Eu2Mn3O5 (Immm)

The starting structure is that of Sr2Cu3O5 (Immm), with Sr replaced by Eu, and Cu replaced by Mn.

VASP relaxed the atoms and the lattice in PBE+U, with PBE PAW potentials (O, Mn_pv, Eu), a 520 eV cutoff, Gaussian smearing of 0.05 eV, U = 3.9 eV on Mn d, U = 6 eV on Eu f and 7×5×1 k-points along the computed cell's own vectors. The spins are collinear and spin–orbit coupling is left out, so no moment has an orbital part. An atom's moment is the part within a sphere round it, so the atoms' moments needn't add up to the cell's. In a test, such moments on V to Ni lay typically 0.2 to 0.4 μB from measured ordered moments. In a test, a search of spin orders like the one below ended with antiparallel spins for three in four known antiferromagnets, and with parallel ones for seven in eight ferromagnets.

Computing times, on virtual CPUs of a shared Intel Xeon server
Method | k-points | Work | Runs | Total CPU time
PBE+U (VASP) | 7×5×1 | 1 cell of 20 atoms, relaxed | 10 | 34 h
A total includes any relaxation, mostly from another method's geometry, and further runs for band edges, spin states, other properties or references, whose cells and meshes can differ.

A machine-learned potential finds that the relaxed structure, once disturbed, distorts and gains about 33 meV per atom or more. The PBE+U formation energy is against the pure elements, each relaxed by the same method but with no U on Mn. It includes the fitted corrections of Wang et al. (2021) that the Materials Project uses: −0.687 eV for each O and −1.668 eV for each Mn. In a test on known compounds, such values lay typically 0.05 eV per atom from measured enthalpies, and over 0.18 in one case of ten. It doesn't show whether the crystal is stable against other compounds.

The crystal is orthorhombic (Immm). Its 20-atom cell in fractional coordinates:
a, b, c = 3.442, 4.238, 19.226 Å; α, β, γ = 90°, 90°, 90°
O 0.5 0.5 0.3955
O 0 0 0.1045
O 0 0.5 0
O 0 0.5 0.2152
O 0.5 0 0.2848
O 0 0 0.8955
O 0.5 0.5 0.6045
O 0.5 0 0.5
O 0.5 0 0.7152
O 0 0.5 0.7848
Mn 0 0 0
Mn 0 0 0.2138
Mn 0.5 0.5 0.2862
Mn 0.5 0.5 0.5
Mn 0.5 0.5 0.7138
Mn 0 0 0.7862
Eu 0.5 0.5 0.1014
Eu 0 0 0.3986
Eu 0 0 0.6014
Eu 0.5 0.5 0.8986

Spin moments in μB, in the same order of atoms:
PBE+U: −0.05 0.05 0.03 −0.02 0.02 0.05 −0.05 −0.03 0.02 −0.02 4.19 4.53 −4.53 −4.19 −4.53 4.53 −6.71 6.71 6.71 −6.71

Property | Method and value
Net spin moment of the 20-atom cell | PBE+U gives 0.00 μB
Formation energy | PBE+U gives −2.337 eV/atom
Volume | PBE+U gives 14.02 Å³ per atom

In PBE+U the state given has antiparallel spins that cancel, and no gap or one of under 0.1 eV. Its spins started with sizes of 5 μB on Mn and 7 μB on Eu. The cell was doubled to hold this order. The crystal was first relaxed from a start with parallel spins, and two other patterns of signs were then tried at that geometry. The lower lay 36 meV per atom of Eu or Mn below the first state, so it was relaxed in its turn and is the one given. The first had parallel spins, with a net moment of 56.41 μB for this cell. An order that wasn't tried may lie lower. The relaxation kept the symmetry of the atoms and their starting spins. Any distortions of under 0.02 Å were then averaged out.